Relaxed structures: BP

In BP, every B atom was replaced by Al or Ga. Each began in the structure of BP, and the atoms and the lattice relaxed within its symmetry.

AlP (P63/mmc), unstable to distortion according to a learned potential, relaxed in rev-vdW-DF2 (VASP):
{"group": "P6_3/mmc", "cell": {"a": 3.938, "c": 7.467}, "sites": [["Al", "2b", 0, 0, 0.25], ["P", "2d", "1/3", "2/3", 0.75]]}

GaP (P63/mmc), unstable to distortion according to a learned potential, relaxed in rev-vdW-DF2 (VASP):
{"group": "P6_3/mmc", "cell": {"a": 3.909, "c": 7.471}, "sites": [["Ga", "2b", 0, 0, 0.25], ["P", "2d", "1/3", "2/3", 0.75]]}
